Relaxed structures: PbMoO3

In PbMoO3 at 2 GPa, every Pb atom was replaced by Ca or Sr. Each began in the structure of PbMoO3, and the atoms and the lattice relaxed at 2 GPa within its symmetry.

PbMoO3 (Pm-3m), at 2 GPa, relaxed in LDA (VASP):
{"group": "Pm-3m", "cell": {"a": 3.936}, "sites": [["Mo", "1a", 0, 0, 0], ["O", "3d", 0, 0, 0.5], ["Pb", "1b", 0.5, 0.5, 0.5]]}

PbMoO3 (Pm-3m), at 2 GPa, relaxed in r2SCAN (VASP):
{"group": "Pm-3m", "cell": {"a": 3.973}, "sites": [["Mo", "1a", 0, 0, 0], ["O", "3d", 0, 0, 0.5], ["Pb", "1b", 0.5, 0.5, 0.5]]}

PbMoO3 (Pm-3m), at 2 GPa, relaxed in rev-vdW-DF2 (CP2K):
{"group": "Pm-3m", "cell": {"a": 4.021}, "sites": [["Mo", "1a", 0, 0, 0], ["O", "3d", 0, 0, 0.5], ["Pb", "1b", 0.5, 0.5, 0.5]]}

CaMoO3 (Pm-3m), at 2 GPa, relaxed in PBEsol (GPAW):
{"group": "Pm-3m", "cell": {"a": 3.897}, "sites": [["Ca", "1b", 0.5, 0.5, 0.5], ["Mo", "1a", 0, 0, 0], ["O", "3d", 0, 0, 0.5]]}

CaMoO3 (Pm-3m), at 2 GPa, relaxed in LDA (VASP):
{"group": "Pm-3m", "cell": {"a": 3.873}, "sites": [["Ca", "1b", 0.5, 0.5, 0.5], ["Mo", "1a", 0, 0, 0], ["O", "3d", 0, 0, 0.5]]}

CaMoO3 (Pm-3m), at 2 GPa, relaxed in r2SCAN (VASP):
{"group": "Pm-3m", "cell": {"a": 3.918}, "sites": [["Ca", "1b", 0.5, 0.5, 0.5], ["Mo", "1a", 0, 0, 0], ["O", "3d", 0, 0, 0.5]]}

CaMoO3 (Pm-3m), at 2 GPa, relaxed in rev-vdW-DF2 (CP2K):
{"group": "Pm-3m", "cell": {"a": 3.941}, "sites": [["Ca", "1b", 0.5, 0.5, 0.5], ["Mo", "1a", 0, 0, 0], ["O", "3d", 0, 0, 0.5]]}

SrMoO3 (Pm-3m), at 2 GPa, relaxed in PBEsol (GPAW):
{"group": "Pm-3m", "cell": {"a": 3.937}, "sites": [["Mo", "1a", 0, 0, 0], ["O", "3d", 0, 0, 0.5], ["Sr", "1b", 0.5, 0.5, 0.5]]}

SrMoO3 (Pm-3m), at 2 GPa, relaxed in LDA (VASP):
{"group": "Pm-3m", "cell": {"a": 3.913}, "sites": [["Mo", "1a", 0, 0, 0], ["O", "3d", 0, 0, 0.5], ["Sr", "1b", 0.5, 0.5, 0.5]]}

SrMoO3 (Pm-3m), at 2 GPa, relaxed in r2SCAN (VASP):
{"group": "Pm-3m", "cell": {"a": 3.961}, "sites": [["Mo", "1a", 0, 0, 0], ["O", "3d", 0, 0, 0.5], ["Sr", "1b", 0.5, 0.5, 0.5]]}

SrMoO3 (Pm-3m), at 2 GPa, relaxed in rev-vdW-DF2 (CP2K):
{"group": "Pm-3m", "cell": {"a": 3.984}, "sites": [["Mo", "1a", 0, 0, 0], ["O", "3d", 0, 0, 0.5], ["Sr", "1b", 0.5, 0.5, 0.5]]}
